Relaxed structures: HfCoNi4

One point defect at a time was put into HfCoNi4: Co vacancy; Hf vacancy. The perfect cell has 24 atoms. Its lattice was held, and the atoms relaxed.

A neutral Co vacancy in HfCoNi4 (F-43m), 24-atom cell, spin-polarized, relaxed in PBEsol:
{"group": "P-43m", "cell": {"a": 6.598}, "sites": [["Co", "3c", 0, 0.5, 0.5], ["Hf", "4e", 0.2466, 0.2466, 0.2466], ["Ni", "4e", 0.3744, 0.3744, 0.6256], ["Ni", "12i", 0.128, 0.128, 0.6216]]}

A neutral Hf vacancy in HfCoNi4 (F-43m), 24-atom cell, spin-polarized, relaxed in PBEsol:
{"group": "P-43m", "cell": {"a": 6.598}, "sites": [["Co", "4e", 0.2407, 0.2407, 0.7593], ["Hf", "3c", 0, 0.5, 0.5], ["Ni", "4e", 0.3755, 0.3755, 0.3755], ["Ni", "12i", 0.1238, 0.1238, 0.3746]]}
